Crystal record: Rb2NiS2 (Immm)

The starting structure is a calculated one from the Alexandria database (agm002181889).

Our DFT code relaxed the cell in HSE06, with our DFT code's soft PAW datasets, plane waves to 420 eV, Gaussian smearing of 0.02 eV. A copy was also relaxed with the machine-learned potential MACE-MPA-0+D3(BJ), PBEsol (our DFT code) and BLYP (Quantum ESPRESSO).

Computing times, on virtual CPUs of a shared AMD EPYC server
Method | k-points | One run
HSE06 (our DFT code) | 8×8×8 | 1.9 min on 6 CPUs
HSE06 (VASP) | 4×4×4 | not given
PBEsol (our DFT code) | 8×8×8 | 38 s on 1 CPU
r2SCAN (our DFT code) | 8×8×8 | 56 s on 1 CPU
BLYP (Quantum ESPRESSO) | 8×8×8 | not given
SCAN (GPAW) | 8×8×8 | not given
TASK (GPAW) | 8×8×8 | not given
MN12-SX (VASP) | 5×5×5 | not given
MACE-MPA-0+D3(BJ) | n/a | under 1 s on 1 CPU
PBEsol+DMFT (w2dynamics) | 10×10×10 | not given
One run is the wall time to compute the 5-atom cell from scratch, at fixed geometry with those k-points, plus any analysis of its bands, orbitals and charges, which differs between methods. Semilocal runs correct the energies, forces and stresses of HSE06 (VASP) for a coarse k-mesh, and a single run's time leaves them out. DMFT's k-points and times are for primitive cells, which can have fewer atoms, and one run covers its bands and all the iterations of its loop.

The properties listed below are for a state with no moment on Ni. The formation energy's elemental references include the S8 molecule.

Property | HSE06 | MACE-MPA-0+D3(BJ) | PBEsol | BLYP
Formation energy (eV/atom) | −0.999 | −0.937 | −0.863 | −0.864
Bulk modulus (GPa) | n/a | 38 | 38 | n/a
Shear modulus (GPa) | n/a | 14 | 18 | n/a

At 0 K, PBEsol finds no imaginary vibration at the zone centre.

data_Rb2NiS2
_symmetry_space_group_name_H-M 'Immm'
_symmetry_Int_Tables_number 71
_cell_length_a 3.455
_cell_length_b 7.349
_cell_length_c 9.877
_cell_angle_alpha 90
_cell_angle_beta 90
_cell_angle_gamma 90
loop_
_atom_site_label
_atom_site_fract_x
_atom_site_fract_y
_atom_site_fract_z
S1 0 0.1983 0
Ni1 0.5 0 0
Rb1 0 0 0.3117